Relaxed structures: BaSrPtZn

In BaSrPtZn, every Pt atom was replaced by Cu, Ag or Au. Each began in the structure of BaSrPtZn, and the atoms and the lattice relaxed within its symmetry.

BaSrPtZn (R3m), relaxed in vdW-DF-cx (VASP):
{"group": "R3m", "cell": {"a": 4.45, "c": 23.624}, "sites": [["Ba", "3a", 0, 0, 0.9999], ["Pt", "3a", 0, 0, 0.7552], ["Sr", "3a", 0, 0, 0.1702], ["Zn", "3a", 0, 0, 0.4223]]}

BaSrPtZn (R3m), relaxed in vdW-DF3-opt1 (Quantum ESPRESSO):
{"group": "R3m", "cell": {"a": 4.443, "c": 23.412}, "sites": [["Ba", "3a", 0, 0, 0.0011], ["Pt", "3a", 0, 0, 0.2439], ["Sr", "3a", 0, 0, 0.8298], ["Zn", "3a", 0, 0, 0.5776]]}

BaSrPtZn (R3m), relaxed in r2SCAN+D3(BJ)-ATM (our DFT code):
{"group": "R3m", "cell": {"a": 4.452, "c": 24.231}, "sites": [["Ba", "3a", 0, 0, 0.0004], ["Pt", "3a", 0, 0, 0.7555], ["Sr", "3a", 0, 0, 0.1692], ["Zn", "3a", 0, 0, 0.4225]]}

BaSrPtZn (R3m), relaxed in HSE12+SOC (our DFT code):
{"group": "R3m", "cell": {"a": 4.51, "c": 24.442}, "sites": [["Ba", "3a", 0, 0, 0.0018], ["Pt", "3a", 0, 0, 0.7553], ["Sr", "3a", 0, 0, 0.1682], ["Zn", "3a", 0, 0, 0.4224]]}

BaSrPtZn (R3m), relaxed in LDA (SIESTA):
{"group": "R3m", "cell": {"a": 4.371, "c": 23.083}, "sites": [["Ba", "3a", 0, 0, 0.0017], ["Pt", "3a", 0, 0, 0.2444], ["Sr", "3a", 0, 0, 0.8284], ["Zn", "3a", 0, 0, 0.5779]]}

BaSrCuZn (R3m), relaxed in PBEsol (our DFT code):
{"group": "R3m", "cell": {"a": 4.402, "c": 23.823}, "sites": [["Ba", "3a", 0, 0, 0.0002], ["Cu", "3a", 0, 0, 0.2445], ["Sr", "3a", 0, 0, 0.8297], ["Zn", "3a", 0, 0, 0.5779]]}

BaSrCuZn (R3m), relaxed in r2SCAN+D3(BJ)-ATM (our DFT code):
{"group": "R3m", "cell": {"a": 4.429, "c": 24.32}, "sites": [["Ba", "3a", 0, 0, 0.9992], ["Cu", "3a", 0, 0, 0.7557], ["Sr", "3a", 0, 0, 0.1704], ["Zn", "3a", 0, 0, 0.4223]]}

BaSrCuZn (R3m), relaxed in HSE06 (our DFT code):
{"group": "R3m", "cell": {"a": 4.535, "c": 24.628}, "sites": [["Ba", "3a", 0, 0, 0.0005], ["Cu", "3a", 0, 0, 0.2442], ["Sr", "3a", 0, 0, 0.8297], ["Zn", "3a", 0, 0, 0.578]]}

BaSrCuZn (R3m), relaxed in HSE12+SOC (our DFT code):
{"group": "R3m", "cell": {"a": 4.546, "c": 24.631}, "sites": [["Ba", "3a", 0, 0, 0.0006], ["Cu", "3a", 0, 0, 0.2442], ["Sr", "3a", 0, 0, 0.8296], ["Zn", "3a", 0, 0, 0.578]]}

BaSrCuZn (R3m), relaxed in LDA (SIESTA):
{"group": "R3m", "cell": {"a": 4.299, "c": 23.361}, "sites": [["Ba", "3a", 0, 0, 0.9977], ["Cu", "3a", 0, 0, 0.7556], ["Sr", "3a", 0, 0, 0.1725], ["Zn", "3a", 0, 0, 0.4218]]}

BaSrAgZn (R3m), relaxed in PBEsol (our DFT code):
{"group": "R3m", "cell": {"a": 4.6, "c": 23.552}, "sites": [["Ag", "3a", 0, 0, 0.2437], ["Ba", "3a", 0, 0, 0.0018], ["Sr", "3a", 0, 0, 0.8288], ["Zn", "3a", 0, 0, 0.578]]}

BaSrAgZn (R3m), relaxed in r2SCAN+D3(BJ)-ATM (our DFT code):
{"group": "R3m", "cell": {"a": 4.628, "c": 24.011}, "sites": [["Ag", "3a", 0, 0, 0.7565], ["Ba", "3a", 0, 0, 0.9974], ["Sr", "3a", 0, 0, 0.1715], ["Zn", "3a", 0, 0, 0.4223]]}

BaSrAgZn (R3m), relaxed in HSE06 (our DFT code):
{"group": "R3m", "cell": {"a": 4.71, "c": 24.495}, "sites": [["Ag", "3a", 0, 0, 0.7563], ["Ba", "3a", 0, 0, 0.9982], ["Sr", "3a", 0, 0, 0.1711], ["Zn", "3a", 0, 0, 0.422]]}

BaSrAgZn (R3m), relaxed in HSE12+SOC (our DFT code):
{"group": "R3m", "cell": {"a": 4.717, "c": 24.517}, "sites": [["Ag", "3a", 0, 0, 0.2437], ["Ba", "3a", 0, 0, 0.0017], ["Sr", "3a", 0, 0, 0.8289], ["Zn", "3a", 0, 0, 0.578]]}

BaSrAgZn (R3m), relaxed in LDA (SIESTA):
{"group": "R3m", "cell": {"a": 4.519, "c": 22.895}, "sites": [["Ag", "3a", 0, 0, 0.2431], ["Ba", "3a", 0, 0, 0.0034], ["Sr", "3a", 0, 0, 0.8272], ["Zn", "3a", 0, 0, 0.5787]]}

BaSrAuZn (R3m), relaxed in PBEsol (our DFT code):
{"group": "R3m", "cell": {"a": 4.562, "c": 23.632}, "sites": [["Au", "3a", 0, 0, 0.7561], ["Ba", "3a", 0, 0, 0.9998], ["Sr", "3a", 0, 0, 0.1695], ["Zn", "3a", 0, 0, 0.4221]]}

BaSrAuZn (R3m), relaxed in vdW-DF-cx (VASP):
{"group": "R3m", "cell": {"a": 4.578, "c": 23.392}, "sites": [["Au", "3a", 0, 0, 0.7561], ["Ba", "3a", 0, 0, 0.9983], ["Sr", "3a", 0, 0, 0.171], ["Zn", "3a", 0, 0, 0.4221]]}

BaSrAuZn (R3m), relaxed in vdW-DF3-opt1 (Quantum ESPRESSO):
{"group": "R3m", "cell": {"a": 4.573, "c": 23.2}, "sites": [["Au", "3a", 0, 0, 0.7568], ["Ba", "3a", 0, 0, 0.9975], ["Sr", "3a", 0, 0, 0.1711], ["Zn", "3a", 0, 0, 0.4223]]}

BaSrAuZn (R3m), relaxed in r2SCAN+D3(BJ)-ATM (our DFT code):
{"group": "R3m", "cell": {"a": 4.588, "c": 24.048}, "sites": [["Au", "3a", 0, 0, 0.7563], ["Ba", "3a", 0, 0, 0.9993], ["Sr", "3a", 0, 0, 0.1697], ["Zn", "3a", 0, 0, 0.4224]]}

BaSrAuZn (R3m), relaxed in HSE06 (our DFT code):
{"group": "R3m", "cell": {"a": 4.637, "c": 24.628}, "sites": [["Au", "3a", 0, 0, 0.2438], ["Ba", "3a", 0, 0, 0], ["Sr", "3a", 0, 0, 0.8306], ["Zn", "3a", 0, 0, 0.5779]]}

BaSrAuZn (R3m), relaxed in HSE12+SOC (our DFT code):
{"group": "R3m", "cell": {"a": 4.633, "c": 24.611}, "sites": [["Au", "3a", 0, 0, 0.2439], ["Ba", "3a", 0, 0, 0.9995], ["Sr", "3a", 0, 0, 0.8312], ["Zn", "3a", 0, 0, 0.5778]]}

BaSrAuZn (R3m), relaxed in LDA (SIESTA):
{"group": "R3m", "cell": {"a": 4.508, "c": 22.812}, "sites": [["Au", "3a", 0, 0, 0.7565], ["Ba", "3a", 0, 0, 0.9978], ["Sr", "3a", 0, 0, 0.1717], ["Zn", "3a", 0, 0, 0.4216]]}

BaSrCuZn (R3m), held on the lattice of BaSrPtZn, relaxed in r2SCAN (our DFT code):
{"group": "R3m", "cell": {"a": 4.472, "c": 24.51}, "sites": [["Ba", "3a", 0, 0, 0.0005], ["Cu", "3a", 0, 0, 0.7556], ["Sr", "3a", 0, 0, 0.1692], ["Zn", "3a", 0, 0, 0.4223]]}

BaSrCuZn (R3m), held on the lattice of BaSrPtZn, relaxed in PBEsol (our DFT code):
{"group": "R3m", "cell": {"a": 4.436, "c": 23.776}, "sites": [["Ba", "3a", 0, 0, 0.0002], ["Cu", "3a", 0, 0, 0.7555], ["Sr", "3a", 0, 0, 0.1698], ["Zn", "3a", 0, 0, 0.4221]]}

BaSrCuZn (R3m), held on the lattice of BaSrPtZn, relaxed in r2SCAN+D3(BJ)-ATM (our DFT code):
{"group": "R3m", "cell": {"a": 4.452, "c": 24.233}, "sites": [["Ba", "3a", 0, 0, 0.0005], ["Cu", "3a", 0, 0, 0.2443], ["Sr", "3a", 0, 0, 0.83], ["Zn", "3a", 0, 0, 0.5777]]}

BaSrCuZn (R3m), held on the lattice of BaSrPtZn, relaxed in HSE06 (our DFT code):
{"group": "R3m", "cell": {"a": 4.508, "c": 24.431}, "sites": [["Ba", "3a", 0, 0, 0.0013], ["Cu", "3a", 0, 0, 0.2442], ["Sr", "3a", 0, 0, 0.8289], ["Zn", "3a", 0, 0, 0.5779]]}

BaSrCuZn (R3m), held on the lattice of BaSrPtZn, relaxed in HSE12+SOC (our DFT code):
{"group": "R3m", "cell": {"a": 4.507, "c": 24.461}, "sites": [["Ba", "3a", 0, 0, 0.0014], ["Cu", "3a", 0, 0, 0.2442], ["Sr", "3a", 0, 0, 0.8288], ["Zn", "3a", 0, 0, 0.5779]]}

BaSrCuZn (R3m), held on the lattice of BaSrPtZn, relaxed in LDA (SIESTA):
{"group": "R3m", "cell": {"a": 4.372, "c": 23.081}, "sites": [["Ba", "3a", 0, 0, 0.0016], ["Cu", "3a", 0, 0, 0.2442], ["Sr", "3a", 0, 0, 0.8284], ["Zn", "3a", 0, 0, 0.5782]]}
